Relaxed structures: Cd2Zn6SeSTe6

In Cd2Zn6SeSTe6, every Cd atom was replaced by Mg or Hg. Each began in the structure of Cd2Zn6SeSTe6, and the atoms and the lattice relaxed within its symmetry.

Mg2Zn6SeSTe6 (Cm), relaxed in PBEsol (VASP):
{"group": "Cm", "cell": {"a": 27.773, "b": 4.257, "c": 7.367, "beta": 95.03}, "sites": [["Mg", "2a", 0.1957, 0.5, 0.5757], ["Mg", "2a", 0.1969, 0, 0.0549], ["S", "2a", 0.2213, 0.5, 0.908], ["Se", "2a", 0.2206, 0, 0.4057], ["Te", "2a", 0.0944, 0.5, 0.5331], ["Te", "2a", 0.0956, 0, 0.0296], ["Te", "2a", 0.3397, 0, 0.7823], ["Te", "2a", 0.3407, 0.5, 0.2784], ["Te", "2a", 0.4665, 0.5, 0.6558], ["Te", "2a", 0.4684, 0, 0.1559], ["Zn", "2a", 0.0613, 0, 0.6872], ["Zn", "2a", 0.0635, 0.5, 0.1872], ["Zn", "2a", 0.3059, 0.5, 0.9356], ["Zn", "2a", 0.309, 0, 0.4368], ["Zn", "2a", 0.4349, 0, 0.8136], ["Zn", "2a", 0.4357, 0.5, 0.3102]]}

Mg2Zn6SeSTe6 (Cm), relaxed in r2SCAN (VASP):
{"group": "Cm", "cell": {"a": 27.952, "b": 4.28, "c": 7.406, "beta": 95.02}, "sites": [["Mg", "2a", 0.1957, 0.5, 0.5748], ["Mg", "2a", 0.1969, 0, 0.055], ["S", "2a", 0.221, 0.5, 0.9073], ["Se", "2a", 0.2205, 0, 0.4056], ["Te", "2a", 0.0948, 0.5, 0.5343], ["Te", "2a", 0.0959, 0, 0.0307], ["Te", "2a", 0.3396, 0, 0.7835], ["Te", "2a", 0.3406, 0.5, 0.2794], ["Te", "2a", 0.4665, 0.5, 0.6538], ["Te", "2a", 0.4685, 0, 0.1541], ["Zn", "2a", 0.0613, 0, 0.6886], ["Zn", "2a", 0.0636, 0.5, 0.1886], ["Zn", "2a", 0.3057, 0.5, 0.9369], ["Zn", "2a", 0.3088, 0, 0.4383], ["Zn", "2a", 0.4349, 0, 0.8118], ["Zn", "2a", 0.4357, 0.5, 0.3073]]}

Mg2Zn6SeSTe6 (Cm), held on the lattice of Cd2Zn6SeSTe6, relaxed in HSE06 (VASP):
{"group": "Cm", "cell": {"a": 28.263, "b": 4.326, "c": 7.488, "beta": 95.05}, "sites": [["Mg", "2a", 0.3034, 0.5, 0.9447], ["Mg", "2a", 0.3044, 0, 0.4249], ["S", "2a", 0.2791, 0, 0.0927], ["Se", "2a", 0.2796, 0.5, 0.5939], ["Te", "2a", 0.0316, 0.5, 0.8439], ["Te", "2a", 0.0332, 0, 0.3441], ["Te", "2a", 0.1596, 0, 0.7216], ["Te", "2a", 0.1604, 0.5, 0.2178], ["Te", "2a", 0.4039, 0.5, 0.9699], ["Te", "2a", 0.405, 0, 0.4666], ["Zn", "2a", 0.0644, 0, 0.6897], ["Zn", "2a", 0.065, 0.5, 0.1866], ["Zn", "2a", 0.1915, 0.5, 0.5635], ["Zn", "2a", 0.1944, 0, 0.0648], ["Zn", "2a", 0.4362, 0, 0.8125], ["Zn", "2a", 0.4382, 0.5, 0.3127]]}

Mg2Zn6SeSTe6 (Cm), held on the lattice of Cd2Zn6SeSTe6, relaxed in PBEsol (VASP):
{"group": "Cm", "cell": {"a": 27.943, "b": 4.278, "c": 7.402, "beta": 95.02}, "sites": [["Mg", "2a", 0.3032, 0.5, 0.945], ["Mg", "2a", 0.3043, 0, 0.4244], ["S", "2a", 0.2785, 0, 0.092], ["Se", "2a", 0.2792, 0.5, 0.5941], ["Te", "2a", 0.0317, 0.5, 0.8441], ["Te", "2a", 0.0335, 0, 0.3442], ["Te", "2a", 0.1592, 0, 0.7216], ["Te", "2a", 0.1602, 0.5, 0.2177], ["Te", "2a", 0.4045, 0.5, 0.9704], ["Te", "2a", 0.4057, 0, 0.4669], ["Zn", "2a", 0.0644, 0, 0.6898], ["Zn", "2a", 0.0651, 0.5, 0.1864], ["Zn", "2a", 0.191, 0.5, 0.5632], ["Zn", "2a", 0.1941, 0, 0.0645], ["Zn", "2a", 0.4366, 0, 0.8128], ["Zn", "2a", 0.4388, 0.5, 0.3128]]}

Mg2Zn6SeSTe6 (Cm), held on the lattice of Cd2Zn6SeSTe6, relaxed in r2SCAN (VASP):
{"group": "Cm", "cell": {"a": 28.154, "b": 4.31, "c": 7.457, "beta": 95.0}, "sites": [["Mg", "2a", 0.3032, 0.5, 0.9449], ["Mg", "2a", 0.3043, 0, 0.4253], ["S", "2a", 0.2788, 0, 0.0928], ["Se", "2a", 0.2793, 0.5, 0.5941], ["Te", "2a", 0.0317, 0.5, 0.8446], ["Te", "2a", 0.0334, 0, 0.3449], ["Te", "2a", 0.1595, 0, 0.7214], ["Te", "2a", 0.1603, 0.5, 0.2175], ["Te", "2a", 0.4042, 0.5, 0.9696], ["Te", "2a", 0.4053, 0, 0.4663], ["Zn", "2a", 0.0645, 0, 0.6907], ["Zn", "2a", 0.065, 0.5, 0.1871], ["Zn", "2a", 0.1912, 0.5, 0.5626], ["Zn", "2a", 0.1943, 0, 0.0644], ["Zn", "2a", 0.4365, 0, 0.8119], ["Zn", "2a", 0.4385, 0.5, 0.312]]}
